Crystal record: PtPdSiGe (Pc)

This crystal was built from PtPdSi2 (Pmc21; itself made from PtSi by substitution) by making a 2 + 2 superlattice of Si and Ge (100) planes (on the ordered crystal's own axes).

How was it computed?
Structure relaxed by PBE in the program GPAW. Relaxed separately: the machine-learned potential PET-OMAD-S.

Computing times, on virtual CPUs of a shared server
Method | k-points | One run
PBE (GPAW) | 5×5×4 | 4 min on 8 CPUs
SCAN (VASP) | 5×5×4 | not given
PET-OMAD-S | n/a | under 1 s on 1 CPU
One run is the wall time to compute the 16-atom cell from scratch, at fixed geometry with those k-points, plus any analysis of its bands, orbitals and charges, which differs between methods.

The density of states is a broadened average over interpolated bands, and can be 20% or more from the value at the Fermi level itself.

Where are the atoms?
data_PtPdSiGe
_symmetry_space_group_name_H-M 'Pc'
_symmetry_Int_Tables_number 7
_cell_length_a 7.251
_cell_length_b 6.188
_cell_length_c 5.712
_cell_angle_alpha 90
_cell_angle_beta 90.02
_cell_angle_gamma 90
loop_
_atom_site_label
_atom_site_fract_x
_atom_site_fract_y
_atom_site_fract_z
Ge1 0.7489 0.1614 0.3154
Si1 0.2492 0.1776 0.3163
Si2 0.0001 0.6728 0.1856
Ge2 0.5019 0.663 0.183
Pd1 0.0142 0.0498 0.0021
Pd2 0.4831 0.057 0.0017
Pt1 0.7666 0.5621 0.4976
Pt2 0.2359 0.5578 0.4984

What does the calculation predict?
Formation energy (eV/atom): PBE gives −0.526, PET-OMAD-S gives −0.601
Volume per atom (Å³): PBE gives 16.02, PET-OMAD-S gives 15.35
Bulk modulus (GPa): PET-OMAD-S gives 156
Density of states within 0.4 eV of E_F (states/eV per atom): PBE gives 0.31

It has no band gap in PBE.

What is known of its stability?
At 0 K, PET-OMAD-S finds no imaginary vibration in a supercell of 64 atoms.